Crystal record: PbGe2SiS5 (Cm)

PbGe2SiS5 was modelled from PbGe2SiSe5 (Cm; itself made from Ge2Sb2Te5 by substitution) by replacing Se by S.

Method
The geometry is from PBE (VASP, 500 eV cutoff) under symmetry constraints. Single-point runs followed with the hybrid PBE0@PBE (GPAW). Values from the machine-learned potential MACE-MPA-0 follow a separate relaxation.

Computing times, on virtual CPUs of a shared server
Method | k-points | One run
PBE (VASP) | 5×5×4 | not given
GLLB-SC (GPAW) | 5×5×4 | 2.6 min on 2 CPUs
PBE0@PBE (GPAW) | 3×3×2 | 1.7 min on 2 CPUs
MACE-MPA-0 | n/a | under 1 s on 1 CPU
One run is the wall time to compute the 9-atom cell from scratch, at fixed geometry with those k-points, plus any analysis of its bands, orbitals and charges, which differs between methods.

A machine-learned potential finds that this structure, once disturbed, distorts and gains at least 78 meV per atom. The PBE0@PBE k-mesh misses a band edge, which was reached by a step of 0.41 eV along the PBE bands. Spin-orbit coupling is left out of the properties listed below, though the crystal holds Pb. The formation energy's elemental references include the S8 molecule.

Structure
data_PbGe2SiS5
_symmetry_space_group_name_H-M 'Cm'
_symmetry_Int_Tables_number 8
_cell_length_a 11.975
_cell_length_b 5.431
_cell_length_c 8.679
_cell_angle_alpha 90
_cell_angle_beta 132.86
_cell_angle_gamma 90
loop_
_atom_site_label
_atom_site_fract_x
_atom_site_fract_y
_atom_site_fract_z
Si1 0.7027 0 0.6023
Ge1 0.4815 0 0.987
Ge2 0.0875 0 0.7991
S1 0.8229 0 0.4772
S2 0.4781 0 0.2746
S3 0.9314 0 0.9278
S4 0.5876 0 0.7307
S5 0.2229 0 0.6474
Pb1 0.2853 0 0.354

Properties
Method | Band gap (eV) | Formation energy (eV/atom) | Volume per atom (Å³) | Harmonic-mean electron mass (m_e)
PBE | 0.62 | −0.264 | 22.99 | 0.530
PBE0@PBE | 1.85 | n/a | n/a | n/a
MACE-MPA-0 | n/a | −0.265 | 22.86 | n/a

In PBE the gap is indirect; the valence edge is mainly S p; the conduction edge is mainly S p and Si s.

Stability
At 0 K, MACE-MPA-0 finds it unstable, with imaginary vibration at the zone centre (down to 324i cm⁻¹).